Relaxed structures: AlNbO4

Films of AlNbO4 with (010) faces were cut to different thicknesses. Each has the bulk's composition, and bare surfaces. Indices refer to the conventional cell of the ordered crystal (Cmmm). On the tetragonal axes of the simpler crystal in which Al and Nb aren't told apart, (010) is of the type {110}. The in-plane lattice was held at the bulk's, and all atoms relaxed.

The (010) surface of AlNbO4 (Cmmm), 6.6 Å film, relaxed in PBE (GPAW):
12
Lattice="6.4343 0 0 0 2.9939 0 0 0 18.9304" pbc="T T F"
O 3.217 1.497 6.43
Nb 3.217 0 7.603
O 1.204 0 7.737
O 5.23 0 7.737
Al 0 1.497 8.069
O 3.217 1.497 9.034
O 0 1.497 9.896
Al 3.217 1.497 10.862
O 2.013 0 11.194
O 4.421 0 11.194
Nb 0 0 11.328
O 0 1.497 12.5

The (010) surface of AlNbO4 (Cmmm), 9.9 Å film, relaxed in PBE (GPAW):
18
Lattice="6.4343 0 0 0 2.9939 0 0 0 22.2231" pbc="T T F"
O 3.217 1.497 6.555
O 1.191 0 7.694
Nb 3.217 0 7.734
O 5.244 0 7.694
Al 0 1.497 7.928
O 3.217 1.497 9.154
O 0 1.497 9.797
Nb 0 0 11.112
O 1.953 0 11.112
O 4.482 0 11.112
Al 3.217 1.497 11.112
O 0 1.497 12.426
O 3.217 1.497 13.069
Al 0 1.497 14.295
O 1.191 0 14.53
Nb 3.217 0 14.489
O 5.244 0 14.53
O 3.217 1.497 15.668

The (010) surface of AlNbO4 (Cmmm), 13.2 Å film, relaxed in PBE (GPAW):
24
Lattice="6.4343 0 0 0 2.9939 0 0 0 25.5158" pbc="T T F"
O 3.217 1.497 6.461
Nb 3.217 0 7.639
O 1.195 0 7.696
O 5.239 0 7.696
Al 0 1.497 7.977
O 3.217 1.497 9.06
O 0 1.497 9.83
Al 3.217 1.497 10.948
O 1.972 0 11.076
O 4.462 0 11.076
Nb 0 0 11.19
O 0 1.497 12.459
O 3.217 1.497 13.057
Nb 3.217 0 14.326
O 1.245 0 14.44
O 5.189 0 14.44
Al 0 1.497 14.568
O 3.217 1.497 15.686
O 0 1.497 16.456
Al 3.217 1.497 17.539
O 2.022 0 17.82
O 4.413 0 17.82
Nb 0 0 17.877
O 0 1.497 19.054
